Relaxed structures: PbS

In PbS, every S atom was replaced by Se or Te. Each began in the structure of PbS, and the atoms and the lattice relaxed within its symmetry.

PbTe (Cmcm), unstable to distortion according to a learned potential, relaxed in rev-vdW-DF2 (VASP):
{"group": "Cmcm", "cell": {"a": 4.524, "b": 12.663, "c": 4.741}, "sites": [["Pb", "4c", 0, 0.1312, 0.75], ["Te", "4c", 0, 0.3714, 0.75]]}

PbTe (Cmcm), unstable to distortion according to a learned potential, relaxed in LDA (CP2K):
{"group": "Cmcm", "cell": {"a": 4.445, "b": 12.379, "c": 4.604}, "sites": [["Pb", "4c", 0, 0.1328, 0.75], ["Te", "4c", 0, 0.3717, 0.75]]}

PbSe (Cmcm), held on the lattice of PbS, relaxed in rev-vdW-DF2 (VASP):
{"group": "Cmcm", "cell": {"a": 4.137, "b": 11.728, "c": 4.289}, "sites": [["Pb", "4c", 0, 0.1222, 0.75], ["Se", "4c", 0, 0.3644, 0.75]]}

PbSe (Cmcm), held on the lattice of PbS, relaxed in LDA (CP2K):
{"group": "Cmcm", "cell": {"a": 4.054, "b": 11.384, "c": 4.168}, "sites": [["Pb", "4c", 0, 0.1227, 0.75], ["Se", "4c", 0, 0.3646, 0.75]]}
